Relaxed structures: GaAl6As6Sb

One point defect at a time was put into GaAl6As6Sb: Sb-on-Al antisite (site 4 of 6); As vacancy (site 1 of 6); Sb-on-As antisite (site 1 of 6). The perfect cell has 42 atoms. Its lattice was held, and the atoms relaxed.

A neutral Sb-on-Al antisite (site 4 of 6) in GaAl6As6Sb (R3m), 42-atom cell, relaxed in r2SCAN (VASP):
42
Lattice="0 -7.0386 0 6.0956 3.5193 0 -2.0319 1.1731 23.24" pbc="T T T"
Sb 2.033 -3.521 2.439
Sb 0.001 -0.001 2.392
Sb 4.065 0 2.439
Al 4.08 -2.356 3.463
Al 0.002 -2.329 3.465
Al 2.018 1.163 3.465
As 4.089 -2.361 5.909
As 0.002 -2.322 5.912
As 2.012 1.159 5.912
Al 0.002 -4.66 6.688
Al 2.065 -1.192 6.684
Al 4.036 2.328 6.688
As 0.001 -4.426 9.116
As 2.27 -1.31 9.109
As 3.834 2.213 9.116
Al 2.033 -3.519 10.041
Sb 0.004 -0.003 10.007
Al 4.064 -0.001 10.041
As 2.028 -3.517 12.505
As 4.059 0.002 12.505
As -0.005 0.003 12.773
Al -0.004 -2.378 13.359
Al 4.029 -2.326 13.358
Al 2.057 1.193 13.359
As -0.001 -2.364 15.805
As 4.046 -2.336 15.804
As 2.047 1.183 15.805
Al -0.001 -4.702 16.587
Al 2.022 -1.168 16.587
Al 4.072 2.352 16.587
As -0.003 -4.698 19.034
As 2.028 -1.171 19.034
As 4.067 2.352 19.034
Al 2.028 -3.52 19.805
Al 0.002 -0.001 19.819
Al 4.063 0.004 19.805
As 2.028 -3.522 22.249
As 4.064 0.005 22.249
As 0.006 -0.003 22.258
Ga 4.065 -2.347 23.018
Ga 0 -2.348 23.053
Ga 2.033 1.174 23.053

A neutral Sb-on-Al antisite (site 4 of 6) in GaAl6As6Sb (R3m), 42-atom cell, relaxed in PBEsol (VASP):
42
Lattice="0 -7.0393 0 6.0962 3.5197 0 -2.0321 1.1732 23.2386" pbc="T T T"
Sb 2.033 -3.521 2.429
Sb 0.001 -0.001 2.382
Sb 4.066 0 2.429
Al 4.081 -2.356 3.455
Al 0.002 -2.33 3.458
Al 2.019 1.164 3.458
As 4.09 -2.361 5.905
As 0.004 -2.326 5.909
As 2.017 1.16 5.909
Al 0.003 -4.667 6.682
Al 2.064 -1.191 6.674
Al 4.043 2.33 6.682
As 0.002 -4.448 9.116
As 2.26 -1.305 9.102
As 3.853 2.222 9.116
Al 2.035 -3.52 10.044
Sb 0.01 -0.006 10.021
Al 4.066 -0.002 10.044
As 2.024 -3.515 12.507
As 4.056 0.005 12.507
As -0.011 0.006 12.782
Al -0.008 -2.378 13.361
Al 4.023 -2.323 13.361
Al 2.056 1.196 13.361
As -0.001 -2.366 15.807
As 4.045 -2.335 15.807
As 2.048 1.184 15.807
Al -0.002 -4.705 16.587
Al 2.021 -1.167 16.588
Al 4.074 2.354 16.587
As -0.005 -4.699 19.036
As 2.026 -1.17 19.037
As 4.067 2.353 19.036
Al 2.027 -3.52 19.805
Al 0.001 0 19.823
Al 4.062 0.005 19.805
As 2.028 -3.523 22.252
As 0.006 -0.003 22.264
As 4.065 0.005 22.252
Ga 0 -2.349 23.047
Ga 4.064 -2.346 23.014
Ga 2.035 1.174 23.047

A neutral As vacancy (site 1 of 6) in GaAl6As6Sb (R3m), 42-atom cell, relaxed in r2SCAN (VASP):
41
Lattice="0 -7.0386 0 6.0956 3.5193 0 -2.0319 1.1731 23.24" pbc="T T T"
Sb 2.028 -3.487 2.305
Sb 0.018 -0.01 2.308
Sb 4.035 -0.011 2.317
Al -0.004 -2.341 3.454
Al 4.065 -2.345 3.455
Al 2.027 1.188 3.451
As -0.013 -2.347 5.927
As 4.065 -2.347 5.928
As 2.026 1.186 5.925
Al 2.025 -1.168 6.733
Al -0.006 -4.69 6.752
Al 4.059 2.35 6.752
As -0.007 -4.691 9.227
As 2.024 -1.169 9.214
As 4.059 2.35 9.227
Al 2.025 -3.514 10.041
Al 4.055 0.002 10.041
Al -0.005 0.002 10.052
As 2.023 -3.516 12.515
As -0.008 0.002 12.532
As 4.054 0.002 12.515
Al -0.009 -2.351 13.342
Al 4.05 -2.341 13.342
Al 2.029 1.179 13.342
As -0.009 -2.366 15.818
As 4.037 -2.335 15.818
As 2.04 1.184 15.818
Al -0.009 -4.726 16.64
Al 1.993 -1.155 16.64
Al 4.084 2.364 16.639
As -0.009 -4.742 19.117
As 1.98 -1.148 19.117
As 4.096 2.37 19.115
Al 2.023 -3.52 19.845
Al 4.055 0 19.845
Al -0.012 -0.001 20.144
As 2.027 -3.52 22.278
As 4.066 0.005 22.278
Ga 0.003 -2.094 22.824
Ga -1.83 1.056 22.828
Ga 1.831 1.055 22.842

A neutral As vacancy (site 1 of 6) in GaAl6As6Sb (R3m), 42-atom cell, relaxed in PBEsol (VASP):
41
Lattice="0 -7.0393 0 6.0962 3.5197 0 -2.0321 1.1732 23.2386" pbc="T T T"
Sb 2.026 -3.486 2.264
Sb 0.017 -0.008 2.272
Sb 4.036 -0.007 2.279
Al -0.001 -2.339 3.435
Al 4.059 -2.341 3.434
Al 2.027 1.187 3.431
As -0.015 -2.348 5.913
As 4.065 -2.347 5.912
As 2.026 1.189 5.91
Al -0.007 -4.691 6.743
Al 2.024 -1.168 6.72
Al 4.058 2.352 6.743
As -0.007 -4.693 9.224
As 2.023 -1.169 9.206
As 4.059 2.35 9.224
Al 2.025 -3.515 10.039
Al 4.055 0.001 10.04
Al -0.005 0.001 10.054
As 2.024 -3.517 12.518
As -0.007 0.001 12.54
As 4.055 0.001 12.518
Al -0.008 -2.354 13.352
Al 4.05 -2.341 13.352
Al 2.031 1.179 13.351
As -0.007 -2.374 15.832
As 4.035 -2.334 15.833
As 2.047 1.186 15.832
Al -0.007 -4.735 16.66
Al 1.989 -1.153 16.658
Al 4.093 2.367 16.658
As -0.008 -4.76 19.142
As 1.969 -1.143 19.139
As 4.112 2.376 19.139
Al 2.025 -3.522 19.852
Al 4.056 -0.002 19.852
Al -0.009 -0.005 20.226
As 2.026 -3.515 22.292
As 4.063 0.004 22.292
Ga -0.004 -2.053 22.788
Ga -1.798 1.038 22.798
Ga 1.798 1.043 22.808

A neutral Sb-on-As antisite (site 1 of 6) in GaAl6As6Sb (R3m), 42-atom cell, relaxed in r2SCAN (VASP):
42
Lattice="0 -7.0386 0 6.0956 3.5193 0 -2.0319 1.1731 23.24" pbc="T T T"
Sb 2.032 -3.536 2.502
Sb -0.014 0.008 2.501
Sb 4.078 0.008 2.502
Al 0.008 -2.342 3.55
Al 4.056 -2.342 3.55
Al 2.032 1.164 3.55
As 0.006 -2.343 5.999
As 4.059 -2.344 5.999
As 2.032 1.167 5.999
Al 0 -4.692 6.778
Al 2.033 -1.174 6.792
Al 4.064 2.346 6.778
As 0.001 -4.692 9.232
As 2.033 -1.174 9.241
As 4.064 2.345 9.232
Al 2.033 -3.521 10.024
Al 0 0 10.019
Al 4.066 0 10.024
As 2.032 -3.52 12.477
As 0 0 12.469
As 4.065 0 12.477
Al 0.001 -2.343 13.261
Al 4.066 -2.348 13.261
Al 2.03 1.171 13.261
As 4.072 -2.351 15.714
As 0.001 -2.337 15.714
As 2.024 1.168 15.714
Al 0 -4.679 16.501
Al 2.044 -1.18 16.502
Al 4.052 2.339 16.501
As 0 -4.671 18.955
As 2.05 -1.184 18.955
As 4.045 2.336 18.955
Al 0 0 19.652
Al 2.032 -3.519 19.782
Al 4.064 0 19.782
As 2.03 -3.518 22.252
Sb -0.002 0.001 22.268
As 4.062 0.001 22.252
Ga -0.002 -2.466 23.117
Ga 3.957 -2.285 23.117
Ga 2.135 1.235 23.117

A neutral Sb-on-As antisite (site 1 of 6) in GaAl6As6Sb (R3m), 42-atom cell, relaxed in PBEsol (VASP):
42
Lattice="0 -7.0393 0 6.0962 3.5197 0 -2.0321 1.1732 23.2386" pbc="T T T"
Sb 2.032 -3.536 2.492
Sb -0.014 0.008 2.491
Sb 4.079 0.008 2.492
Al 0.008 -2.342 3.545
Al 4.057 -2.342 3.545
Al 2.032 1.164 3.545
As 0.006 -2.343 5.996
As 4.059 -2.344 5.996
As 2.032 1.166 5.996
Al 0 -4.692 6.773
Al 2.033 -1.174 6.79
Al 4.064 2.346 6.773
As 0.001 -4.692 9.229
As 2.034 -1.174 9.242
As 4.064 2.345 9.229
Al 2.033 -3.522 10.023
Al -0.001 0.001 10.017
Al 4.067 0.001 10.023
As 2.032 -3.521 12.479
As -0.001 0 12.469
As 4.065 0.001 12.479
Al 0 -2.343 13.262
Al 4.067 -2.348 13.262
Al 2.029 1.171 13.262
As 4.073 -2.352 15.717
As 0.001 -2.336 15.717
As 2.023 1.168 15.717
Al 0 -4.678 16.503
Al 2.045 -1.181 16.504
Al 4.051 2.339 16.503
As 0 -4.671 18.959
As 2.051 -1.184 18.96
As 4.045 2.336 18.959
Al 0 0 19.655
Al 2.032 -3.52 19.786
Al 4.064 0 19.786
As 2.031 -3.519 22.256
Sb -0.001 0.001 22.271
As 4.063 0.001 22.256
Ga -0.001 -2.467 23.113
Ga 3.958 -2.285 23.113
Ga 2.136 1.235 23.113
